CoRh2NiAl4 (I4mm)

CoRh2NiAl4 was derived from CoPt2NiAl4 (I4mm; itself made from NiAl by substitution) by replacing Pt by Rh.

PBEsol: plane-wave DFT (VASP), gave the structure
SevenNet-l3i5: machine-learned potential, relaxed for itself

Computing times, on virtual CPUs of a shared Intel Xeon server
Method | k-points | One run
PBEsol (VASP) | 9×9×9 | 1.8 min on 1 CPU
r2SCAN+rVV10 (VASP) | 9×9×9 | 6.7 min on 1 CPU
SevenNet-l3i5 | n/a | under 1 s on 1 CPU
One run is the wall time to compute the 8-atom cell from scratch, at fixed geometry with those k-points, plus any analysis of its bands, orbitals and charges, which differs between methods.

The properties listed below are for a state with no moment on Co or Ni. The density of states is a broadened average over interpolated bands, and can be 20% or more from the value at the Fermi level itself.

The crystal is tetragonal (I4mm). Its primitive cell in extended XYZ format, in Å:
8
Lattice="-4.052 0 0 0 -4.052 0 -2.026 2.026 6.0578" pbc="T T T"
Al -4.052 -2.026 4.525
Al -2.026 0 4.525
Al -2.026 0 1.535
Al -4.052 -2.026 1.535
Co -4.052 0 3.011
Ni -4.052 0 6.05
Rh -4.052 0 0.01
Rh -2.026 -2.026 3.04

At 0 K, SevenNet-l3i5 finds no imaginary vibration in a supercell of 64 atoms.

Property | Method and value
Formation energy (eV/atom) | PBEsol gives −0.832, SevenNet-l3i5 gives −0.878
Volume per atom (Å³) | PBEsol gives 12.43, SevenNet-l3i5 gives 12.85
Bulk modulus (GPa) | SevenNet-l3i5 gives 177
Density of states at E_F (states/eV per atom) | PBEsol gives 0.45

It has no band gap in PBEsol, and the states at the Fermi level are mainly Rh d, Co d and Ni d.